Relaxed structures: Y5ScCu4

One point defect at a time was put into Y5ScCu4: Cu vacancy (site 1 of 2); Sc-on-Cu antisite (site 1 of 2). The perfect cell has 40 atoms. Its lattice was held, and the atoms relaxed.

Y5ScCu4 (P4/mmm), relaxed in r2SCAN:
{"group": "P4/mmm", "cell": {"a": 3.466, "c": 18.704}, "sites": [["Cu", "2h", 0.5, 0.5, 0.0915], ["Cu", "2h", 0.5, 0.5, 0.2777], ["Sc", "1d", 0.5, 0.5, 0.5], ["Y", "1a", 0, 0, 0], ["Y", "2g", 0, 0, 0.1848], ["Y", "2g", 0, 0, 0.369]]}

Y5ScCu4 (P4/mmm), relaxed in PBEsol:
{"group": "P4/mmm", "cell": {"a": 3.422, "c": 18.411}, "sites": [["Cu", "2h", 0.5, 0.5, 0.0924], ["Cu", "2h", 0.5, 0.5, 0.2793], ["Sc", "1d", 0.5, 0.5, 0.5], ["Y", "1a", 0, 0, 0], ["Y", "2g", 0, 0, 0.1861], ["Y", "2g", 0, 0, 0.3715]]}

A neutral Cu vacancy (site 1 of 2) in Y5ScCu4 (P4/mmm), 40-atom cell, relaxed in r2SCAN:
{"group": "I4mm", "cell": {"a": 6.932, "c": 37.409}, "sites": [["Cu", "2a", 0, 0, 0.1141], ["Cu", "2a", 0, 0, 0.202], ["Cu", "2a", 0, 0, 0.3898], ["Cu", "2a", 0, 0, 0.6101], ["Cu", "2a", 0, 0, 0.7073], ["Cu", "2a", 0, 0, 0.795], ["Cu", "2a", 0, 0, 0.8869], ["Cu", "4b", 0, 0.5, 0.1113], ["Cu", "4b", 0, 0.5, 0.2048], ["Cu", "4b", 0, 0.5, 0.2957], ["Cu", "4b", 0, 0.5, 0.3882], ["Sc", "2a", 0, 0, 0.4995], ["Sc", "2a", 0, 0, 0.9997], ["Sc", "4b", 0, 0.5, 0.5], ["Y", "8c", 0.2488, 0.2488, 0.2503], ["Y", "8c", 0.2488, 0.2488, 0.6579], ["Y", "8c", 0.2492, 0.2492, 0.0656], ["Y", "8c", 0.2495, 0.2495, 0.934], ["Y", "8c", 0.2496, 0.2496, 0.842]]}

A neutral Cu vacancy (site 1 of 2) in Y5ScCu4 (P4/mmm), 40-atom cell, relaxed in PBEsol:
{"group": "I4mm", "cell": {"a": 6.845, "c": 36.823}, "sites": [["Cu", "2a", 0, 0, 0.1128], ["Cu", "2a", 0, 0, 0.2017], ["Cu", "2a", 0, 0, 0.3907], ["Cu", "2a", 0, 0, 0.6094], ["Cu", "2a", 0, 0, 0.7067], ["Cu", "2a", 0, 0, 0.7955], ["Cu", "2a", 0, 0, 0.8879], ["Cu", "4b", 0, 0.5, 0.1105], ["Cu", "4b", 0, 0.5, 0.2043], ["Cu", "4b", 0, 0.5, 0.2961], ["Cu", "4b", 0, 0.5, 0.3891], ["Sc", "2a", 0, 0, 0.4996], ["Sc", "2a", 0, 0, 0.9998], ["Sc", "4b", 0, 0.5, 0.5], ["Y", "8c", 0.2486, 0.2486, 0.2503], ["Y", "8c", 0.2487, 0.2487, 0.6572], ["Y", "8c", 0.2493, 0.2493, 0.0644], ["Y", "8c", 0.2497, 0.2497, 0.9354], ["Y", "8c", 0.2499, 0.2499, 0.3427]]}

A neutral Sc-on-Cu antisite (site 1 of 2) in Y5ScCu4 (P4/mmm), 40-atom cell, relaxed in r2SCAN:
{"group": "I4mm", "cell": {"a": 6.932, "c": 37.409}, "sites": [["Cu", "2a", 0, 0, 0.1081], ["Cu", "2a", 0, 0, 0.2092], ["Cu", "2a", 0, 0, 0.3813], ["Cu", "2a", 0, 0, 0.6121], ["Cu", "2a", 0, 0, 0.6987], ["Cu", "2a", 0, 0, 0.7959], ["Cu", "2a", 0, 0, 0.8954], ["Cu", "4b", 0, 0.5, 0.11], ["Cu", "4b", 0, 0.5, 0.2022], ["Cu", "4b", 0, 0.5, 0.2957], ["Cu", "4b", 0, 0.5, 0.3919], ["Sc", "2a", 0, 0, 0.2974], ["Sc", "2a", 0, 0, 0.5013], ["Sc", "2a", 0, 0, 0.9996], ["Sc", "4b", 0, 0.5, 0.0004], ["Y", "8c", 0.2395, 0.2395, 0.8453], ["Y", "8c", 0.2416, 0.2416, 0.7476], ["Y", "8c", 0.2469, 0.2469, 0.4364], ["Y", "8c", 0.2475, 0.2475, 0.1561], ["Y", "8c", 0.2497, 0.2497, 0.5648]]}

A neutral Sc-on-Cu antisite (site 1 of 2) in Y5ScCu4 (P4/mmm), 40-atom cell, relaxed in PBEsol:
{"group": "I4mm", "cell": {"a": 6.845, "c": 36.823}, "sites": [["Cu", "2a", 0, 0, 0.1076], ["Cu", "2a", 0, 0, 0.2079], ["Cu", "2a", 0, 0, 0.3833], ["Cu", "2a", 0, 0, 0.6111], ["Cu", "2a", 0, 0, 0.6987], ["Cu", "2a", 0, 0, 0.796], ["Cu", "2a", 0, 0, 0.8958], ["Cu", "4b", 0, 0.5, 0.1093], ["Cu", "4b", 0, 0.5, 0.2018], ["Cu", "4b", 0, 0.5, 0.2962], ["Cu", "4b", 0, 0.5, 0.3925], ["Sc", "2a", 0, 0, 0.2979], ["Sc", "2a", 0, 0, 0.5011], ["Sc", "2a", 0, 0, 0.9997], ["Sc", "4b", 0, 0.5, 0.0003], ["Y", "8c", 0.24, 0.24, 0.8456], ["Y", "8c", 0.2426, 0.2426, 0.7478], ["Y", "8c", 0.247, 0.247, 0.4374], ["Y", "8c", 0.2474, 0.2474, 0.1556], ["Y", "8c", 0.2498, 0.2498, 0.5637]]}
